Relaxed structures: Mo3Te4

Biaxial strain was applied to Mo3Te4 in the (11-20) plane. Positive strain is tensile. The atoms and the rest of the lattice relaxed, so that the only stress is the imposed one.

Mo3Te4 (R-3), relaxed in r2SCAN:
{"group": "R-3", "cell": {"a": 10.382, "c": 11.901}, "sites": [["Mo", "18f", 0.0135, 0.8586, 0.4048], ["Te", "6c", 0, 0, 0.2145], ["Te", "18f", 0.0095, 0.6378, 0.2541]]}

Mo3Te4 (R-3), relaxed in HSE06:
{"group": "R-3", "cell": {"a": 10.243, "c": 11.909}, "sites": [["Mo", "18f", 0.0137, 0.8579, 0.4057], ["Te", "6c", 0, 0, 0.2167], ["Te", "18f", 0.0069, 0.6369, 0.2526]]}

Mo3Te4 (R-3), relaxed in r2SCAN0:
{"group": "R-3", "cell": {"a": 10.262, "c": 11.921}, "sites": [["Mo", "18f", 0.0128, 0.8582, 0.4063], ["Te", "6c", 0, 0, 0.2176], ["Te", "18f", 0.0084, 0.6384, 0.2526]]}

Mo3Te4 (R-3), -1.6% biaxial strain in the (11-20) plane, relaxed in r2SCAN:
{"group": "P-1", "cell": {"a": 7.073, "b": 7.17, "c": 7.217, "alpha": 94.32, "beta": 91.43, "gamma": 93.47}, "sites": [["Mo", "2i", 0.2464, 0.541, 0.4222], ["Mo", "2i", 0.4167, 0.249, 0.5437], ["Mo", "2i", 0.4524, 0.5861, 0.7512], ["Te", "2i", 0.1112, 0.3828, 0.7388], ["Te", "2i", 0.2115, 0.2023, 0.2144], ["Te", "2i", 0.261, 0.8815, 0.6266], ["Te", "2i", 0.386, 0.7301, 0.1249]]}

Mo3Te4 (R-3), -1.6% biaxial strain in the (11-20) plane, relaxed in PBEsol:
{"group": "P-1", "cell": {"a": 6.914, "b": 7.015, "c": 7.057, "alpha": 93.79, "beta": 90.88, "gamma": 92.81}, "sites": [["Mo", "2i", 0.2397, 0.5411, 0.4236], ["Mo", "2i", 0.4179, 0.2414, 0.5434], ["Mo", "2i", 0.4517, 0.5851, 0.7585], ["Te", "2i", 0.1111, 0.379, 0.7498], ["Te", "2i", 0.21, 0.1998, 0.2106], ["Te", "2i", 0.2493, 0.8817, 0.6307], ["Te", "2i", 0.3825, 0.7417, 0.1251]]}

Mo3Te4 (R-3), -1.6% biaxial strain in the (11-20) plane, relaxed in HSE06:
{"group": "P-1", "cell": {"a": 7.011, "b": 7.103, "c": 7.162, "alpha": 93.87, "beta": 90.65, "gamma": 93.23}, "sites": [["Mo", "2i", 0.2463, 0.5413, 0.4237], ["Mo", "2i", 0.4175, 0.2491, 0.5455], ["Mo", "2i", 0.4501, 0.5855, 0.751], ["Te", "2i", 0.1096, 0.3828, 0.743], ["Te", "2i", 0.2144, 0.2028, 0.2179], ["Te", "2i", 0.2565, 0.8804, 0.6267], ["Te", "2i", 0.3882, 0.7329, 0.1252]]}

Mo3Te4 (R-3), -1.6% biaxial strain in the (11-20) plane, relaxed in r2SCAN0:
{"group": "P-1", "cell": {"a": 7.021, "b": 7.117, "c": 7.174, "alpha": 93.89, "beta": 90.63, "gamma": 93.23}, "sites": [["Mo", "2i", 0.248, 0.5417, 0.4237], ["Mo", "2i", 0.4174, 0.251, 0.5459], ["Mo", "2i", 0.4496, 0.5856, 0.7494], ["Te", "2i", 0.1094, 0.3841, 0.7416], ["Te", "2i", 0.2155, 0.204, 0.2189], ["Te", "2i", 0.258, 0.8805, 0.6255], ["Te", "2i", 0.3895, 0.7312, 0.1251]]}

Mo3Te4 (R-3), -0.8% biaxial strain in the (11-20) plane, relaxed in r2SCAN:
{"group": "P-1", "cell": {"a": 7.13, "b": 7.177, "c": 7.201, "alpha": 93.38, "beta": 91.91, "gamma": 93.03}, "sites": [["Mo", "2i", 0.2479, 0.5433, 0.4205], ["Mo", "2i", 0.4175, 0.2494, 0.5451], ["Mo", "2i", 0.4532, 0.5836, 0.7507], ["Te", "2i", 0.1143, 0.3829, 0.7379], ["Te", "2i", 0.2127, 0.2081, 0.2149], ["Te", "2i", 0.2624, 0.8816, 0.6217], ["Te", "2i", 0.3849, 0.7333, 0.1213]]}

Mo3Te4 (R-3), -0.8% biaxial strain in the (11-20) plane, relaxed in PBEsol:
{"group": "P-1", "cell": {"a": 6.97, "b": 7.02, "c": 7.044, "alpha": 92.85, "beta": 91.18, "gamma": 92.54}, "sites": [["Mo", "2i", 0.2411, 0.5431, 0.422], ["Mo", "2i", 0.4184, 0.2421, 0.5452], ["Mo", "2i", 0.4523, 0.5829, 0.7578], ["Te", "2i", 0.1132, 0.3788, 0.7493], ["Te", "2i", 0.2108, 0.2048, 0.2121], ["Te", "2i", 0.2506, 0.8813, 0.6259], ["Te", "2i", 0.3823, 0.7444, 0.1216]]}

Mo3Te4 (R-3), -0.8% biaxial strain in the (11-20) plane, relaxed in HSE06:
{"group": "P-1", "cell": {"a": 7.067, "b": 7.112, "c": 7.145, "alpha": 92.94, "beta": 91.06, "gamma": 92.85}, "sites": [["Mo", "2i", 0.248, 0.5436, 0.422], ["Mo", "2i", 0.418, 0.2496, 0.547], ["Mo", "2i", 0.451, 0.5833, 0.7506], ["Te", "2i", 0.1124, 0.383, 0.7423], ["Te", "2i", 0.2152, 0.2084, 0.2186], ["Te", "2i", 0.2582, 0.8805, 0.6218], ["Te", "2i", 0.3878, 0.7362, 0.1217]]}

Mo3Te4 (R-3), -0.8% biaxial strain in the (11-20) plane, relaxed in r2SCAN0:
{"group": "P-1", "cell": {"a": 7.077, "b": 7.125, "c": 7.156, "alpha": 92.95, "beta": 91.1, "gamma": 92.79}, "sites": [["Mo", "2i", 0.2499, 0.5442, 0.4219], ["Mo", "2i", 0.418, 0.2513, 0.5474], ["Mo", "2i", 0.4507, 0.5833, 0.7489], ["Te", "2i", 0.1125, 0.3845, 0.741], ["Te", "2i", 0.2163, 0.2098, 0.2195], ["Te", "2i", 0.2597, 0.8808, 0.6204], ["Te", "2i", 0.3889, 0.7348, 0.1215]]}

Mo3Te4 (R-3), +0.8% biaxial strain in the (11-20) plane, relaxed in r2SCAN:
{"group": "P-1", "cell": {"a": 7.173, "b": 7.196, "c": 7.245, "alpha": 91.74, "beta": 93.29, "gamma": 91.56}, "sites": [["Mo", "2i", 0.2502, 0.4203, 0.5451], ["Mo", "2i", 0.4155, 0.5499, 0.2517], ["Mo", "2i", 0.4527, 0.7495, 0.5805], ["Te", "2i", 0.1134, 0.7402, 0.3812], ["Te", "2i", 0.2127, 0.2215, 0.2159], ["Te", "2i", 0.2658, 0.6147, 0.8781], ["Te", "2i", 0.3896, 0.1161, 0.7351]]}

Mo3Te4 (R-3), +0.8% biaxial strain in the (11-20) plane, relaxed in PBEsol:
{"group": "P-1", "cell": {"a": 7.012, "b": 7.033, "c": 7.083, "alpha": 90.93, "beta": 92.87, "gamma": 90.93}, "sites": [["Mo", "2i", 0.2432, 0.4215, 0.545], ["Mo", "2i", 0.4161, 0.551, 0.2443], ["Mo", "2i", 0.4525, 0.7566, 0.5792], ["Te", "2i", 0.1127, 0.7521, 0.3759], ["Te", "2i", 0.2097, 0.2198, 0.2128], ["Te", "2i", 0.2542, 0.6176, 0.8775], ["Te", "2i", 0.3866, 0.1148, 0.7466]]}

Mo3Te4 (R-3), +0.8% biaxial strain in the (11-20) plane, relaxed in HSE06:
{"group": "P-1", "cell": {"a": 7.074, "b": 7.121, "c": 7.184, "alpha": 89.7, "beta": 85.71, "gamma": 89.33}, "sites": [["Mo", "2i", 0.2498, 0.5775, 0.4556], ["Mo", "2i", 0.4125, 0.4432, 0.7491], ["Mo", "2i", 0.453, 0.2499, 0.4224], ["Te", "2i", 0.1099, 0.2503, 0.6271], ["Te", "2i", 0.2076, 0.7685, 0.7827], ["Te", "2i", 0.2648, 0.3898, 0.1278], ["Te", "2i", 0.3957, 0.8898, 0.2601]]}

Mo3Te4 (R-3), +0.8% biaxial strain in the (11-20) plane, relaxed in r2SCAN0:
{"group": "P-1", "cell": {"a": 7.087, "b": 7.134, "c": 7.195, "alpha": 89.68, "beta": 85.7, "gamma": 89.3}, "sites": [["Mo", "2i", 0.2517, 0.5775, 0.4552], ["Mo", "2i", 0.4126, 0.4428, 0.7476], ["Mo", "2i", 0.4527, 0.2517, 0.4225], ["Te", "2i", 0.11, 0.2517, 0.6261], ["Te", "2i", 0.2089, 0.7675, 0.7815], ["Te", "2i", 0.2665, 0.391, 0.1277], ["Te", "2i", 0.3967, 0.8899, 0.2612]]}

Mo3Te4 (R-3), +1.6% biaxial strain in the (11-20) plane, relaxed in r2SCAN:
{"group": "P-1", "cell": {"a": 7.163, "b": 7.206, "c": 7.302, "alpha": 91.25, "beta": 93.82, "gamma": 90.67}, "sites": [["Mo", "2i", 0.2508, 0.4217, 0.5446], ["Mo", "2i", 0.4129, 0.553, 0.2531], ["Mo", "2i", 0.4514, 0.7486, 0.5801], ["Te", "2i", 0.1098, 0.7432, 0.3805], ["Te", "2i", 0.2121, 0.2275, 0.2173], ["Te", "2i", 0.2672, 0.6132, 0.8751], ["Te", "2i", 0.3954, 0.115, 0.7336]]}

Mo3Te4 (R-3), +1.6% biaxial strain in the (11-20) plane, relaxed in PBEsol:
{"group": "P-1", "cell": {"a": 7.006, "b": 7.043, "c": 7.141, "alpha": 89.96, "beta": 86.13, "gamma": 89.93}, "sites": [["Mo", "2i", 0.2436, 0.5766, 0.456], ["Mo", "2i", 0.4129, 0.4443, 0.7537], ["Mo", "2i", 0.4517, 0.2446, 0.4224], ["Te", "2i", 0.1081, 0.2446, 0.6283], ["Te", "2i", 0.2076, 0.7722, 0.7857], ["Te", "2i", 0.2576, 0.3848, 0.1269], ["Te", "2i", 0.3927, 0.8883, 0.2552]]}

Mo3Te4 (R-3), +1.6% biaxial strain in the (11-20) plane, relaxed in HSE06:
{"group": "P-1", "cell": {"a": 7.068, "b": 7.137, "c": 7.243, "alpha": 90.91, "beta": 94.94, "gamma": 90.15}, "sites": [["Mo", "2i", 0.2506, 0.576, 0.544], ["Mo", "2i", 0.4096, 0.4397, 0.2524], ["Mo", "2i", 0.4518, 0.2509, 0.5769], ["Te", "2i", 0.1056, 0.2477, 0.3715], ["Te", "2i", 0.2064, 0.762, 0.2192], ["Te", "2i", 0.2681, 0.3912, 0.8696], ["Te", "2i", 0.4013, 0.8914, 0.7381]]}

Mo3Te4 (R-3), +1.6% biaxial strain in the (11-20) plane, relaxed in r2SCAN0:
{"group": "P-1", "cell": {"a": 7.079, "b": 7.148, "c": 7.253, "alpha": 90.83, "beta": 94.84, "gamma": 90.14}, "sites": [["Mo", "2i", 0.2524, 0.576, 0.5442], ["Mo", "2i", 0.4101, 0.4396, 0.2539], ["Mo", "2i", 0.4514, 0.2526, 0.577], ["Te", "2i", 0.1059, 0.2491, 0.3728], ["Te", "2i", 0.2082, 0.7613, 0.2198], ["Te", "2i", 0.2689, 0.392, 0.8698], ["Te", "2i", 0.4018, 0.8911, 0.7367]]}

Mo3Te4 (R-3), +1.6% biaxial strain in the (11-20) plane, other dimensions held, relaxed in r2SCAN:
{"group": "P-1", "cell": {"a": 7.243, "b": 7.243, "c": 7.303, "alpha": 92.51, "beta": 92.51, "gamma": 91.58}, "sites": [["Mo", "2i", 0.2527, 0.5489, 0.4175], ["Mo", "2i", 0.4195, 0.2528, 0.5471], ["Mo", "2i", 0.4516, 0.5834, 0.7456], ["Te", "2i", 0.1185, 0.3906, 0.731], ["Te", "2i", 0.2205, 0.2186, 0.2185], ["Te", "2i", 0.2647, 0.8851, 0.6114], ["Te", "2i", 0.3861, 0.7325, 0.1187]]}

Mo3Te4 (R-3), +1.6% biaxial strain in the (11-20) plane, other dimensions held, relaxed in PBEsol:
{"group": "P-1", "cell": {"a": 7.081, "b": 7.081, "c": 7.138, "alpha": 91.89, "beta": 91.89, "gamma": 90.97}, "sites": [["Mo", "2i", 0.246, 0.5493, 0.4183], ["Mo", "2i", 0.4204, 0.2463, 0.5475], ["Mo", "2i", 0.451, 0.5827, 0.753], ["Te", "2i", 0.1179, 0.3875, 0.7428], ["Te", "2i", 0.218, 0.2159, 0.2155], ["Te", "2i", 0.2531, 0.8858, 0.6149], ["Te", "2i", 0.3828, 0.7439, 0.1178]]}

Mo3Te4 (R-3), +1.6% biaxial strain in the (11-20) plane, other dimensions held, relaxed in HSE06:
{"group": "P-1", "cell": {"a": 7.179, "b": 7.179, "c": 7.237, "alpha": 91.99, "beta": 91.99, "gamma": 91.06}, "sites": [["Mo", "2i", 0.2527, 0.5504, 0.4181], ["Mo", "2i", 0.4201, 0.2532, 0.5488], ["Mo", "2i", 0.4498, 0.5827, 0.7452], ["Te", "2i", 0.118, 0.3919, 0.7346], ["Te", "2i", 0.2227, 0.2207, 0.2207], ["Te", "2i", 0.2609, 0.8855, 0.6098], ["Te", "2i", 0.3873, 0.7361, 0.1183]]}

Mo3Te4 (R-3), +1.6% biaxial strain in the (11-20) plane, other dimensions held, relaxed in r2SCAN0:
{"group": "P-1", "cell": {"a": 7.189, "b": 7.189, "c": 7.248, "alpha": 91.98, "beta": 91.98, "gamma": 91.05}, "sites": [["Mo", "2i", 0.2548, 0.5509, 0.4182], ["Mo", "2i", 0.4204, 0.2547, 0.5489], ["Mo", "2i", 0.4495, 0.5826, 0.7441], ["Te", "2i", 0.118, 0.393, 0.7335], ["Te", "2i", 0.224, 0.222, 0.2217], ["Te", "2i", 0.2618, 0.8855, 0.6093], ["Te", "2i", 0.3886, 0.7352, 0.1184]]}
